Relaxed structures: CaNiO3

In CaNiO3, one Ca atom in 8 was replaced by Na or Y. All runs used one cell of 40 atoms, in which the atoms and the lattice relaxed.

CaNiO3 (R-3c), relaxed in r2SCAN+rVV10+SOC:
{"group": "R-3c", "cell": {"a": 5.287, "c": 12.333}, "sites": [["Ca", "6a", 0, 0, 0.25], ["Ni", "6b", 0, 0, 0], ["O", "18e", 0, 0.4277, 0.75]]}

Na substituting for Ca in CaNiO3 (R-3c), 1 in 8, relaxed in r2SCAN:
{"group": "R32", "cell": {"a": 10.572, "c": 12.382}, "sites": [["Ca", "3b", 0, 0, 0.5], ["Ca", "9d", 0, 0.4998, 0], ["Ca", "9e", 0, 0.4989, 0.5], ["Na", "3a", 0, 0, 0], ["Ni", "6c", 0, 0, 0.2475], ["Ni", "18f", 0.0033, 0.5022, 0.7492], ["O", "9d", 0, 0.2853, 0], ["O", "9d", 0, 0.7913, 0], ["O", "9e", 0, 0.2156, 0.5], ["O", "9e", 0, 0.7124, 0.5], ["O", "18f", 0.0478, 0.8814, 0.6647], ["O", "18f", 0.0512, 0.1734, 0.1747]]}

Na substituting for Ca in CaNiO3 (R-3c), 1 in 8, relaxed in PBEsol:
{"group": "R32", "cell": {"a": 10.582, "c": 12.311}, "sites": [["Ca", "3b", 0, 0, 0.5], ["Ca", "9d", 0, 0.4999, 0], ["Ca", "9e", 0, 0.4985, 0.5], ["Na", "3a", 0, 0, 0], ["Ni", "6c", 0, 0, 0.2471], ["Ni", "18f", 0.0037, 0.5024, 0.7492], ["O", "9d", 0, 0.2861, 0], ["O", "9d", 0, 0.7921, 0], ["O", "9e", 0, 0.2147, 0.5], ["O", "9e", 0, 0.7109, 0.5], ["O", "18f", 0.0467, 0.8808, 0.6636], ["O", "18f", 0.0506, 0.1744, 0.1759]]}

Na substituting for Ca in CaNiO3 (R-3c), 1 in 8, relaxed in r2SCAN+rVV10+SOC:
{"group": "R32", "cell": {"a": 10.552, "c": 12.335}, "sites": [["Ca", "3b", 0, 0, 0.5], ["Ca", "9d", 0, 0.5001, 0], ["Ca", "9e", 0, 0.499, 0.5], ["Na", "3a", 0, 0, 0], ["Ni", "6c", 0, 0, 0.2473], ["Ni", "18f", 0.0031, 0.5019, 0.7492], ["O", "9d", 0, 0.2857, 0], ["O", "9d", 0, 0.7915, 0], ["O", "9e", 0, 0.2154, 0.5], ["O", "9e", 0, 0.7127, 0.5], ["O", "18f", 0.0482, 0.8815, 0.665], ["O", "18f", 0.051, 0.1733, 0.174]]}

Y substituting for Ca in CaNiO3 (R-3c), 1 in 8, relaxed in r2SCAN:
{"group": "R32", "cell": {"a": 10.601, "c": 12.402}, "sites": [["Ca", "3b", 0, 0, 0.5], ["Ca", "9d", 0, 0.5011, 0], ["Ca", "9e", 0, 0.5002, 0.5], ["Ni", "6c", 0, 0, 0.2512], ["Ni", "18f", 0.0012, 0.5, 0.2496], ["O", "9d", 0, 0.2873, 0], ["O", "9d", 0, 0.7867, 0], ["O", "9e", 0, 0.2133, 0.5], ["O", "9e", 0, 0.7145, 0.5], ["O", "18f", 0.0447, 0.16, 0.1592], ["O", "18f", 0.048, 0.8799, 0.6692], ["Y", "3a", 0, 0, 0]]}

Y substituting for Ca in CaNiO3 (R-3c), 1 in 8, relaxed in PBEsol:
{"group": "R32", "cell": {"a": 10.601, "c": 12.325}, "sites": [["Ca", "3b", 0, 0, 0.5], ["Ca", "9d", 0, 0.5019, 0], ["Ca", "9e", 0, 0.5003, 0.5], ["Ni", "6c", 0, 0, 0.2515], ["Ni", "18f", 0.0016, 0.5, 0.2495], ["O", "9d", 0, 0.2895, 0], ["O", "9d", 0, 0.7874, 0], ["O", "9e", 0, 0.2116, 0.5], ["O", "9e", 0, 0.7137, 0.5], ["O", "18f", 0.0431, 0.1591, 0.1574], ["O", "18f", 0.0474, 0.8783, 0.6705], ["Y", "3a", 0, 0, 0]]}

Y substituting for Ca in CaNiO3 (R-3c), 1 in 8, relaxed in r2SCAN+rVV10+SOC:
{"group": "R32", "cell": {"a": 10.573, "c": 12.362}, "sites": [["Ca", "3b", 0, 0, 0.5], ["Ca", "9d", 0, 0.5009, 0], ["Ca", "9e", 0, 0.5001, 0.5], ["Ni", "6c", 0, 0, 0.2512], ["Ni", "18f", 0.0013, 0.5002, 0.2496], ["O", "9d", 0, 0.2868, 0], ["O", "9d", 0, 0.7864, 0], ["O", "9e", 0, 0.2135, 0.5], ["O", "9e", 0, 0.7145, 0.5], ["O", "18f", 0.0452, 0.1603, 0.1594], ["O", "18f", 0.048, 0.8799, 0.6691], ["Y", "3a", 0, 0, 0]]}
